Relaxed structures: SnClI

In SnClI, every Sn atom was replaced by Ge, Sr or Pb. Each began in the structure of SnClI, and the atoms and the lattice relaxed within its symmetry.

GeClI (Pnma), relaxed in rVV10:
{"group": "Pnma", "cell": {"a": 8.557, "b": 4.154, "c": 10.33}, "sites": [["Cl", "4c", 0.1527, 0.75, 0.0487], ["Ge", "4c", 0.0989, 0.25, 0.8461], ["I", "4c", 0.0099, 0.25, 0.3296]]}

SrClI (Pnma), relaxed in r2SCAN+rVV10:
{"group": "Pnma", "cell": {"a": 8.227, "b": 4.716, "c": 9.451}, "sites": [["Cl", "4c", 0.1441, 0.75, 0.0647], ["I", "4c", 0.0253, 0.75, 0.6694], ["Sr", "4c", 0.2152, 0.25, 0.8792]]}

SrClI (Pnma), relaxed in rVV10:
{"group": "Pnma", "cell": {"a": 8.282, "b": 4.747, "c": 9.497}, "sites": [["Cl", "4c", 0.1443, 0.75, 0.0654], ["I", "4c", 0.0256, 0.75, 0.669], ["Sr", "4c", 0.2147, 0.25, 0.8794]]}

PbClI (Pnma), relaxed in r2SCAN+rVV10:
{"group": "Pnma", "cell": {"a": 8.14, "b": 4.609, "c": 9.617}, "sites": [["Cl", "4c", 0.1395, 0.75, 0.0602], ["I", "4c", 0.0322, 0.75, 0.67], ["Pb", "4c", 0.2131, 0.25, 0.8816]]}

PbClI (Pnma), relaxed in rVV10:
{"group": "Pnma", "cell": {"a": 8.237, "b": 4.669, "c": 9.703}, "sites": [["Cl", "4c", 0.1403, 0.75, 0.062], ["I", "4c", 0.0319, 0.75, 0.6695], ["Pb", "4c", 0.2164, 0.25, 0.8819]]}

GeClI (Pnma), held on the lattice of SnClI, relaxed in rVV10:
{"group": "Pnma", "cell": {"a": 8.515, "b": 4.439, "c": 10.131}, "sites": [["Cl", "4c", 0.1509, 0.75, 0.0486], ["Ge", "4c", 0.0991, 0.25, 0.845], ["I", "4c", 0.0003, 0.25, 0.3276]]}
